Relaxed structures: V3MoO6

In V3MoO6, one O atom in 24 (site 2 of 2) was replaced by N, S or Cl. All runs used one cell of 40 atoms, in which the atoms and the lattice relaxed.

V3MoO6 (R3), spin-polarized, relaxed in r2SCAN (doubtful):
{"group": "R3", "cell": {"a": 4.966, "c": 14.347}, "sites": [["Mo", "3a", 0, 0, 0.3067], ["O", "9b", 0.0005, 0.6746, 0.4018], ["O", "9b", 0.0294, 0.3508, 0.5637], ["V", "3a", 0, 0, 0.4922], ["V", "3a", 0, 0, 0.8046], ["V", "3a", 0, 0, 0.9929]]}

N substituting for O (site 2 of 2) in V3MoO6 (R3), 1 in 24, spin-polarized, relaxed in r2SCAN (doubtful):
40
Lattice="0.0064 5.7179 4.75 -4.9554 -2.9163 4.8083 4.9249 -2.8912 4.7924" pbc="T T T"
O -0.84 -1.621 3.291
O 1.745 0.078 3.312
O -0.974 1.449 3.294
Mo -0.04 -0.043 4.371
O 0.799 -1.446 5.707
O -1.65 -0.047 5.745
O 0.794 1.373 5.698
O -1.699 2.846 5.704
O 3.261 -2.961 5.804
O -1.664 -2.949 5.781
O -4.136 -1.417 5.786
O 3.342 -0.007 5.78
O 0.893 4.26 5.795
V 2.428 -1.451 6.746
V -0.033 2.784 6.713
V -2.422 -1.469 6.802
V -0.033 -0.083 7.005
V 4.901 -0.054 7.116
O 1.688 -2.853 8.042
O -0.745 1.429 8.042
O 1.535 2.884 8.03
N -0.899 -1.471 8.09
O -3.307 -0.183 8.112
O 1.628 -0.153 8.056
O 4.217 1.516 8.115
O -3.395 2.837 8.109
O -0.777 -4.428 8.239
Mo -0.049 -2.77 9.17
Mo -2.462 1.352 9.202
Mo 2.435 1.399 9.159
V 2.375 -1.52 9.433
V -0.011 2.781 9.407
V -2.413 -1.499 9.473
V -4.904 2.784 9.538
O 0.83 1.361 10.532
O 0.748 -1.558 10.616
O -1.648 -0.02 10.595
V -0.001 -0.011 11.622
V 2.434 1.321 11.807
V -2.445 1.399 11.872

S substituting for O (site 2 of 2) in V3MoO6 (R3), 1 in 24, spin-polarized, relaxed in r2SCAN (doubtful):
40
Lattice="0.0456 5.7583 4.7317 -5.0141 -3.0084 4.836 4.9764 -2.9343 4.8407" pbc="T T T"
O 1.756 0.052 3.306
O -0.967 1.448 3.318
O -0.842 -1.62 3.357
Mo -0.017 -0.035 4.391
O 0.874 -1.412 5.741
O 0.807 1.473 5.677
O -1.69 2.89 5.717
O 0.911 4.257 5.742
O -1.731 -3.043 5.766
O -1.627 -0.063 5.787
O 3.374 -0.06 5.813
O 3.268 -3.023 5.888
O -4.275 -1.719 5.893
V -2.579 -1.575 6.734
V 2.493 -1.478 6.819
V -0.013 2.859 6.767
V 0.129 0.133 6.968
O 1.585 2.892 8.049
S -0.757 -1.527 8.113
O -3.362 -0.288 8.116
O 1.747 -0.146 8.102
O -0.725 1.494 8.075
O 4.261 1.452 8.071
O -3.442 2.806 8.09
O -0.857 -4.659 8.239
O 1.807 -2.95 8.203
Mo -2.518 1.307 9.184
Mo 2.501 1.409 9.201
Mo 0.07 -3.191 9.377
V -2.534 -1.605 9.545
V 2.482 -1.567 9.546
V 4.982 2.743 9.478
V 0.066 2.801 9.466
O -1.692 -0.087 10.602
O 0.886 1.335 10.592
O 0.823 -1.691 10.69
V -0.006 -0.13 11.594
V -2.454 1.307 11.884
V 2.493 1.291 11.891
V -0.037 -3.125 11.954

S substituting for O (site 2 of 2) in V3MoO6 (R3), 1 in 24, spin-polarized, relaxed in PBEsol (doubtful: it relaxed to a cell whose proportions differ from the given one's by over 8%):
40
Lattice="-0.0099 5.5183 4.9003 -4.7897 -2.8241 4.9932 4.7771 -2.8281 4.9764" pbc="T T T"
O 1.632 0.003 3.405
O -0.881 1.41 3.407
O -0.808 -1.483 3.458
Mo -0.02 0.007 4.582
O 0.81 -1.396 5.927
O -1.617 -0.052 5.947
O 0.736 1.482 5.872
O -1.609 2.761 5.926
O 0.801 4.097 5.935
O 3.163 -2.856 6.028
O -1.622 -2.829 6.002
O 3.161 -0.093 5.978
O -4.03 -1.566 6.09
V 2.36 -1.458 7.093
V -2.428 -1.431 7.073
V 0.062 0.101 7.101
V -0.03 2.767 7.065
O 1.656 -0.086 8.3
O 4.023 1.335 8.347
O -0.773 1.401 8.309
O 1.521 2.755 8.344
O 1.7 -2.875 8.433
O -3.25 -0.142 8.39
O -3.257 2.733 8.366
O -0.818 -4.381 8.461
S -0.687 -1.366 8.471
Mo 2.356 1.324 9.546
Mo -2.412 1.305 9.563
Mo 0.05 -3.016 9.701
V -0.014 2.666 9.728
V -2.472 -1.497 9.796
V 2.382 -1.497 9.765
O 0.763 1.26 10.913
O 0.812 -1.55 11.012
O -1.629 -0.089 10.969
V -0.016 -0.135 12.045
V -2.404 1.286 12.204
V 2.362 1.257 12.19
V -0.043 -2.91 12.258
V -0.024 -0.184 14.724

Cl substituting for O (site 2 of 2) in V3MoO6 (R3), 1 in 24, spin-polarized, relaxed in r2SCAN (doubtful):
40
Lattice="0.0356 5.7506 4.7453 -5.023 -2.9908 4.8431 5.0006 -2.9366 4.8511" pbc="T T T"
O 1.767 0.062 3.315
O -0.971 1.449 3.329
O -0.84 -1.607 3.375
Mo -0.014 -0.025 4.403
V 2.44 1.423 4.733
O 0.798 1.492 5.7
O -1.694 2.897 5.74
O -1.721 -3.028 5.81
O 0.861 -1.412 5.785
O -1.612 -0.067 5.819
O 3.404 -0.091 5.808
O 0.902 4.258 5.751
O 3.283 -3.014 5.89
O -4.281 -1.687 5.912
V -2.606 -1.576 6.745
V 2.512 -1.482 6.828
V -0.022 2.882 6.8
V 0.152 0.16 6.948
O -3.334 -0.272 8.126
O 1.754 -0.156 8.115
O 4.269 1.439 8.083
O -0.733 1.486 8.095
O -3.459 2.816 8.103
O 1.574 2.88 8.077
O -0.859 -4.641 8.217
O 1.817 -2.933 8.224
Cl -0.731 -1.514 8.158
Mo -2.524 1.328 9.208
Mo 2.507 1.398 9.223
Mo 0.1 -3.255 9.406
V 4.983 2.747 9.477
V 0.06 2.793 9.495
V 2.518 -1.565 9.574
O -1.695 -0.078 10.605
O 0.895 1.326 10.614
O 0.837 -1.701 10.673
V 0.002 -0.145 11.608
V -2.485 1.304 11.898
V 2.502 1.302 11.918
V -0.019 -3.094 11.988

Cl substituting for O (site 2 of 2) in V3MoO6 (R3), 1 in 24, spin-polarized, relaxed in PBEsol (doubtful):
40
Lattice="-0.0144 5.4875 4.9413 -4.7924 -2.7869 5.0131 4.7896 -2.802 5.0001" pbc="T T T"
O 1.65 0.007 3.428
O -0.884 1.406 3.423
O -0.816 -1.484 3.477
Mo -0.023 0.004 4.595
O 0.762 1.474 5.875
O -1.612 -2.792 6.048
O 0.819 -1.329 5.965
O 3.177 -0.069 6.018
O -1.59 -0.026 5.983
O -1.605 2.725 5.975
O 0.786 4.071 5.993
O 3.179 -2.818 6.065
O -4.025 -1.52 6.094
V -2.47 -1.42 7.095
V 2.364 -1.428 7.129
V 0.09 0.205 7.142
V -0.036 2.699 7.128
O -3.233 -0.122 8.419
O 1.648 -0.071 8.372
O 4.035 1.33 8.409
O -0.785 1.393 8.418
O -3.275 2.724 8.42
O 1.514 2.724 8.4
O -0.819 -4.321 8.485
O 1.689 -2.834 8.462
Cl -0.681 -1.327 8.486
Mo -2.429 1.309 9.642
Mo 2.385 1.328 9.624
Mo 0.072 -2.997 9.757
V 2.386 -1.465 9.803
V -2.48 -1.433 9.84
V -0.018 2.686 9.796
O 0.804 -1.511 11.047
O -1.617 -0.071 11.024
O 0.781 1.282 10.983
V -0.004 -0.102 12.115
V -0.039 -2.852 12.315
V -2.421 1.288 12.27
V 2.378 1.265 12.261
V -0.034 -0.156 14.8
